Computed properties of MgY4ScFe2 (R-3m)

This crystal was modelled from MgY4ScRu2 (R-3m; itself made from MgY2Ru by substitution) by replacing Ru by Os, then replacing Os by Fe.

How was it computed?
The geometry is from PBE (GPAW, 550 eV cutoff) under symmetry constraints. Single-point runs followed with MS2 (VASP) and LDA (VASP). Values from the machine-learned potential SevenNet-l3i5 follow a separate relaxation.

Computing times, on virtual CPUs of a shared server
Method | k-points | One run
PBE (GPAW) | 8×8×8 | 8.6 min on 8 CPUs
LDA (VASP) | 8×8×8 | not given
MS2 (VASP) | 8×8×8 | not given
SevenNet-l3i5 | n/a | under 1 s on 1 CPU
One run is the wall time to compute the 8-atom cell from scratch, at fixed geometry with those k-points, plus any analysis of its bands, orbitals and charges, which differs between methods.

A machine-learned potential finds that this structure, once disturbed, distorts and gains at least 86 meV per atom. The density of states is a broadened average over interpolated bands, and can be 20% or more from the value at the Fermi level itself. The spins were started parallel, and another order may lie lower.

What does the calculation predict?
Property | Method and value
Formation energy (eV/atom) | PBE gives 0.187, SevenNet-l3i5 gives 0.207
Spin moment per atom (μB) | PBE gives 0.31, MS2 gives 0.45, LDA gives 0.24
Volume per atom (Å³) | PBE gives 23.73, SevenNet-l3i5 gives 23.52
Density of states at E_F (states/eV per atom) | PBE gives 1.60, MS2 gives 1.07, LDA gives 1.61

It has no band gap in PBE.

What is known of its stability?
At 0 K, SevenNet-l3i5 finds it unstable, with imaginary vibration at the zone centre (down to 36i cm⁻¹). In PBE it is unstable against its elements.

Where are the atoms?
The crystal is trigonal (R-3m). Its primitive cell in POSCAR format:
MgY4ScFe2
1.0
2.5321 4.3858 0
-2.5321 4.3858 0
0 -2.9239 8.5467
Mg Sc Y Fe
1 1 4 2
Direct
0.5 0.5 0.5
0 0 0
0.6211 0.6211 0.8634
0.3789 0.3789 0.1366
0.1242 0.1242 0.3726
0.8758 0.8758 0.6274
0.2595 0.2595 0.7786
0.7405 0.7405 0.2214